Li4Co3WO8 (R-3m)

The starting structure is Materials Project mp-754232.

VASP relaxed the atoms and the lattice in PBE+U, with PBE PAW potentials (Li_sv, O, Co, W_sv), a 520 eV cutoff, Gaussian smearing of 0.05 eV, U = 3.32 eV on Co d, U = 6.2 eV on W d and 5×5×5 k-points along the computed cell's own vectors. r2SCAN was run once at that geometry, with no U, from the same starting spins. The spins are collinear and spin–orbit coupling is left out, so no moment has an orbital part. An atom's moment is the part within a sphere round it, so the atoms' moments needn't add up to the cell's. In a test, such moments on V to Ni lay typically 0.2 to 0.4 μB from measured ordered moments. In a test, a search of spin orders like the one below ended with antiparallel spins for three in four known antiferromagnets, and with parallel ones for seven in eight ferromagnets.

Computing times, on virtual CPUs of a shared Intel Xeon server
Method | k-points | Work | Runs | Total CPU time
PBE+U (VASP) | 5×5×5 | 1 cell of 16 atoms, relaxed | 3 | 34 min
r2SCAN (VASP) | 5×5×5 | 1 cell of 16 atoms, fixed geometry | 1 | 19 min
A total includes any relaxation, mostly from another method's geometry, and further runs for band edges, spin states, other properties or references, whose cells and meshes can differ.

The PBE+U formation energy is against the pure elements, each relaxed by the same method but with no U on Co or W. It includes the fitted corrections of Wang et al. (2021) that the Materials Project uses: −0.687 eV for each O, −1.638 eV for each Co and −4.438 eV for each W. In a test on known compounds, such values lay typically 0.05 eV per atom from measured enthalpies, and over 0.18 in one case of ten. It doesn't show whether the crystal is stable against other compounds.

The crystal is trigonal (R-3m). Its 16-atom cell in fractional coordinates:
a, b, c = 5.984, 5.984, 5.984 Å; α, β, γ = 60.83°, 60.83°, 60.83°
Li 0.5 0.5 0.5
Li 0 0 0.5
Li 0 0.5 0
Li 0.5 0 0
O 0.7372 0.7372 0.7372
O 0.2312 0.2312 0.7764
O 0.2312 0.7764 0.2312
O 0.2628 0.2628 0.2628
O 0.7764 0.2312 0.2312
O 0.7688 0.7688 0.2236
O 0.7688 0.2236 0.7688
O 0.2236 0.7688 0.7688
Co 0.5 0.5 0
Co 0.5 0 0.5
Co 0 0.5 0.5
W 0 0 0

Spin moments in μB, in the same order of atoms:
PBE+U: 0.00 0.00 0.00 0.00 0.14 0.06 0.06 0.14 0.06 0.06 0.06 0.06 2.70 2.70 2.70 0.07
r2SCAN: 0.00 0.00 0.00 0.00 0.19 0.08 0.08 0.19 0.08 0.08 0.08 0.08 2.65 2.65 2.65 0.04

Property | Method and value
Net spin moment of the 16-atom cell | PBE+U gives 9.00 μB, r2SCAN gives 9.00 μB
Formation energy | PBE+U gives −1.924 eV/atom
Volume | PBE+U gives 9.65 Å³ per atom

In PBE+U the state given has parallel spins, and a gap at the computed k-points. Its spins started with sizes of 4 μB on Co and 0.6 μB on W. The crystal was first relaxed from a start with parallel spins, and one other pattern of signs was then tried at that geometry. The first state is the one given. The other had antiparallel spins that don't cancel, with a net moment of 3.00 μB for this cell, and lay 3 meV per atom of Co above it. So small a difference leaves the true order open. The relaxation kept the symmetry of the atoms and their starting spins. Any distortions of under 0.02 Å were then averaged out.